Relaxed structures: BiSbI6

In a sheet of BiSbI6, every I atom was replaced by Cl or Br. Each began in the structure of BiSbI6, and the atoms and the in-plane lattice relaxed within its symmetry.

A sheet of BiSbCl6, relaxed in PBEsol (GPAW):
8
Lattice="6.8728 0 0 -3.4364 5.952 0 0 0 16.1509" pbc="T T F"
Cl -1.204 2.165 6.533
Cl 2.163 3.827 6.533
Cl -0.959 5.912 6.533
Bi 3.436 1.984 8.075
Sb 0 3.968 8.075
Cl 1.204 2.165 9.617
Cl -2.163 3.827 9.617
Cl 0.959 5.912 9.617

A sheet of BiSbBr6, relaxed in PBEsol (GPAW):
8
Lattice="7.115 0 0 -3.5575 6.1617 0 0 0 16.3275" pbc="T T F"
Br -1.219 2.19 6.513
Br 2.271 4.011 6.513
Br -1.052 6.122 6.513
Bi 3.557 2.054 8.164
Sb 0 4.108 8.164
Br 1.219 2.19 9.815
Br -2.271 4.011 9.815
Br 1.052 6.122 9.815
